Relaxed structures: CoNiGe2Si2

Films of CoNiGe2Si2 with (11-20) faces were cut to different thicknesses. Each has the bulk's composition, and bare surfaces. Indices refer to the conventional cell of the ordered crystal (R3m). On the cubic axes of the simpler crystal in which Co and Ni aren't told apart, (11-20) is of the type {110}. The in-plane lattice was held at the bulk's, and all atoms relaxed.

CoNiGe2Si2 (R3m), relaxed in PBEsol (Quantum ESPRESSO):
{"group": "R3m", "cell": {"a": 3.873, "c": 18.986}, "sites": [["Co", "3a", 0, 0, 0.9999], ["Ge", "3a", 0, 0, 0.1235], ["Ge", "3a", 0, 0, 0.6265], ["Ni", "3a", 0, 0, 0.5002], ["Si", "3a", 0, 0, 0.3728], ["Si", "3a", 0, 0, 0.8771]]}

CoNiGe2Si2 (R3m), relaxed in PBE (SIESTA):
{"group": "R3m", "cell": {"a": 3.94, "c": 19.328}, "sites": [["Co", "3a", 0, 0, 0.9999], ["Ge", "3a", 0, 0, 0.1236], ["Ge", "3a", 0, 0, 0.6264], ["Ni", "3a", 0, 0, 0.5002], ["Si", "3a", 0, 0, 0.3728], ["Si", "3a", 0, 0, 0.8772]]}

The (11-20) surface of CoNiGe2Si2 (R3m), 3.9 Å film, relaxed in PBEsol (Quantum ESPRESSO):
12
Lattice="6.7122 -0.0002 0 -2.2346 6.3252 0 0 0 14.9402" pbc="T T F"
Ge 5.649 0.778 6.413
Ge 1.164 3.898 6.425
Ni 3.303 0.032 6.462
Co 5.554 3.196 6.517
Si 3.373 2.4 6.687
Si -1.138 5.508 6.679
Si -0.02 2.345 8.261
Si 2.256 5.563 8.253
Co 6.671 0.034 8.423
Ge 2.282 0.735 8.516
Ni 2.186 3.195 8.478
Ge 4.532 3.941 8.528

The (11-20) surface of CoNiGe2Si2 (R3m), 3.9 Å film, relaxed in PBE (SIESTA):
12
Lattice="6.8311 0.0004 0 -2.2736 6.4356 0 0 0 14.9402" pbc="T T F"
Ge 5.76 0.784 6.358
Ge 1.192 3.961 6.361
Ni 3.343 0.047 6.46
Co 5.641 3.26 6.508
Si 3.439 2.435 6.703
Si -1.151 5.603 6.691
Si -0.014 2.386 8.249
Si 2.302 5.653 8.237
Co 6.778 0.043 8.432
Ni 2.206 3.264 8.48
Ge 2.329 0.743 8.579
Ge 4.623 4.002 8.582

The (11-20) surface of CoNiGe2Si2 (R3m), 5.8 Å film, relaxed in PBEsol (Quantum ESPRESSO):
18
Lattice="6.7122 -0.0002 0 -2.2346 6.3252 0 0 0 16.8804" pbc="T T F"
Ge 5.64 0.783 6.42
Ge 1.142 3.914 6.369
Si 3.393 2.385 6.543
Ni 3.345 0.01 6.58
Co 5.583 3.166 6.565
Si -1.106 5.486 6.596
Co 6.692 0.01 8.44
Ge 2.188 0.84 8.44
Si -0.058 2.387 8.44
Ni 2.189 3.205 8.44
Ge 4.461 3.955 8.44
Si 2.254 5.549 8.44
Ni 3.345 0.01 10.3
Si 3.393 2.385 10.337
Co 5.583 3.166 10.315
Si -1.106 5.486 10.284
Ge 5.64 0.783 10.461
Ge 1.142 3.914 10.512

The (11-20) surface of CoNiGe2Si2 (R3m), 5.8 Å film, relaxed in PBE (SIESTA):
18
Lattice="6.8311 0.0004 0 -2.2736 6.4356 0 0 0 16.8804" pbc="T T F"
Ge 5.753 0.784 6.334
Ge 1.173 3.98 6.282
Si 3.456 2.425 6.528
Co 5.679 3.22 6.546
Ni 3.407 0.011 6.562
Si -1.118 5.577 6.582
Co 6.801 0.018 8.44
Ge 2.22 0.869 8.44
Si -0.069 2.425 8.44
Ni 2.198 3.282 8.44
Ge 4.527 4.028 8.44
Si 2.297 5.655 8.44
Ni 3.407 0.011 10.318
Co 5.679 3.22 10.334
Si -1.118 5.577 10.298
Si 3.456 2.425 10.352
Ge 5.753 0.784 10.546
Ge 1.173 3.98 10.598

The (11-20) surface of CoNiGe2Si2 (R3m), 7.8 Å film, relaxed in PBEsol (Quantum ESPRESSO):
24
Lattice="6.7122 -0.0002 0 -2.2346 6.3252 0 0 0 18.8205" pbc="T T F"
Ge 5.694 0.753 6.355
Ge 1.195 3.869 6.389
Ni 3.346 0.004 6.485
Co 5.587 3.169 6.538
Si 3.365 2.407 6.569
Si -1.147 5.511 6.57
Si 2.26 5.559 8.341
Ge 2.191 0.809 8.395
Si -0.063 2.375 8.388
Ge 4.481 3.97 8.436
Co 6.688 0.015 8.469
Ni 2.214 3.185 8.531
Ni 3.332 0.022 10.289
Ge 5.598 0.807 10.384
Co 5.571 3.178 10.352
Ge 1.074 3.971 10.425
Si -1.18 5.537 10.433
Si 3.377 2.396 10.479
Co 6.704 0.007 12.282
Si -0.03 2.348 12.251
Ni 2.229 3.167 12.335
Si 2.248 5.569 12.251
Ge 2.312 0.706 12.432
Ge 4.577 3.916 12.465

The (11-20) surface of CoNiGe2Si2 (R3m), 7.8 Å film, relaxed in PBE (SIESTA):
24
Lattice="6.8311 0.0004 0 -2.2736 6.4356 0 0 0 18.8205" pbc="T T F"
Ge 5.805 0.76 6.263
Ge 1.225 3.928 6.298
Ni 3.4 0.007 6.449
Si 3.437 2.439 6.535
Co 5.685 3.227 6.504
Si -1.155 5.601 6.538
Si 2.296 5.659 8.314
Co 6.797 0.022 8.445
Ge 2.225 0.831 8.386
Si -0.066 2.418 8.368
Ge 4.551 4.044 8.426
Ni 2.248 3.246 8.51
Ni 3.385 0.028 10.311
Ge 5.688 0.826 10.394
Co 5.66 3.239 10.375
Ge 1.088 4.049 10.434
Si 3.433 2.441 10.506
Si -1.203 5.635 10.452
Co 6.822 0.009 12.317
Si -0.018 2.383 12.282
Si 2.301 5.657 12.286
Ni 2.263 3.225 12.371
Ge 2.362 0.71 12.523
Ge 4.669 3.978 12.557
